Crystal record: PdPt5ZnAl (I212121)

PdPt5ZnAl was built from Pt6ZnAl (P4/mmm; itself made from Pt3Zn by substitution) by replacing 16.7% of the Pt by Pd in an ordered pattern.

How was it computed?
VASP relaxed the cell in PBEsol, with PBE PAW potentials (Al, Zn, Pd, Pt), a 450 eV cutoff, Gaussian smearing of 0.1 eV. A copy was also relaxed with the machine-learned potential PET-OMat-S.

Computing times, on virtual CPUs of a shared server
Method | k-points | One run
PBEsol (VASP) | 6×6×6 | 3.5 min on 4 CPUs
PET-OMat-S | n/a | under 1 s on 1 CPU
One run is the wall time to compute the 16-atom cell from scratch, at fixed geometry with those k-points, plus any analysis of its bands, orbitals and charges, which differs between methods.

The density of states is a broadened average over interpolated bands, and can be 20% or more from the value at the Fermi level itself.

Where are the atoms?
The crystal is orthorhombic, I212121 (No. 24), with a = 5.478 Å, b = 5.478 Å, c = 15.438 Å. Its sites are Al 4b (1/4, 0.501, 0); Zn 4a (0.752, 0, 1/4); Pt 4c (0, 1/4, 0.3753), 4c (0, 1/4, 0.8769), 4c (0, 1/4, 0.6236), 4a (0.253, 0, 1/4), 4b (1/4, 0.001, 0); Pd 4c (0, 1/4, 0.1246).

What is known of its stability?
At 0 K, PET-OMat-S finds no imaginary vibration in a supercell of 64 atoms.

What does the calculation predict?
Method | Formation energy (eV/atom) | Volume per atom (Å³) | Bulk modulus (GPa) | Density of states within 0.4 eV of E_F (states/eV per atom)
PBEsol | −0.510 | 14.48 | n/a | 0.71
PET-OMat-S | −0.512 | 15.05 | 193 | n/a

It has no band gap in PBEsol, and the states at the Fermi level are mainly Pt d.